Relaxed structures: Ge4S2TeSe

In Ge4S2TeSe, every Ge atom was replaced by Sn or Pb. Each began in the structure of Ge4S2TeSe, and the atoms and the lattice relaxed within its symmetry.

Sn4S2TeSe (Pm), relaxed in rVV10:
{"group": "Pm", "cell": {"a": 4.699, "b": 4.223, "c": 11.687, "beta": 90.35}, "sites": [["S", "1a", 0.5072, 0, 0.1396], ["S", "1b", 0.4777, 0.5, 0.8615], ["Se", "1b", 0.022, 0.5, 0.3455], ["Sn", "1a", 0.6209, 0, 0.3663], ["Sn", "1a", 0.8335, 0, 0.8987], ["Sn", "1b", 0.1453, 0.5, 0.1111], ["Sn", "1b", 0.4204, 0.5, 0.6329], ["Te", "1a", 0.9728, 0, 0.6444]]}

Pb4S2TeSe (Pm), relaxed in rVV10:
{"group": "Pm", "cell": {"a": 4.44, "b": 4.405, "c": 12.575, "beta": 90.59}, "sites": [["Pb", "1a", 0.724, 0, 0.8893], ["Pb", "1a", 0.7363, 0, 0.3628], ["Pb", "1b", 0.2215, 0.5, 0.1262], ["Pb", "1b", 0.2601, 0.5, 0.6466], ["S", "1a", 0.7655, 0, 0.1176], ["S", "1b", 0.2794, 0.5, 0.8772], ["Se", "1b", 0.2505, 0.5, 0.364], ["Te", "1a", 0.7628, 0, 0.6164]]}

Sn4S2TeSe (Pm), held on the lattice of Ge4S2TeSe, relaxed in rVV10:
{"group": "Pm", "cell": {"a": 4.589, "b": 3.923, "c": 11.126, "beta": 91.09}, "sites": [["S", "1a", 0.518, 0, 0.1379], ["S", "1b", 0.4638, 0.5, 0.8615], ["Se", "1b", 0.0305, 0.5, 0.3508], ["Sn", "1a", 0.6057, 0, 0.3746], ["Sn", "1a", 0.841, 0, 0.9041], ["Sn", "1b", 0.1335, 0.5, 0.1074], ["Sn", "1b", 0.4361, 0.5, 0.6211], ["Te", "1a", 0.9714, 0, 0.6427]]}
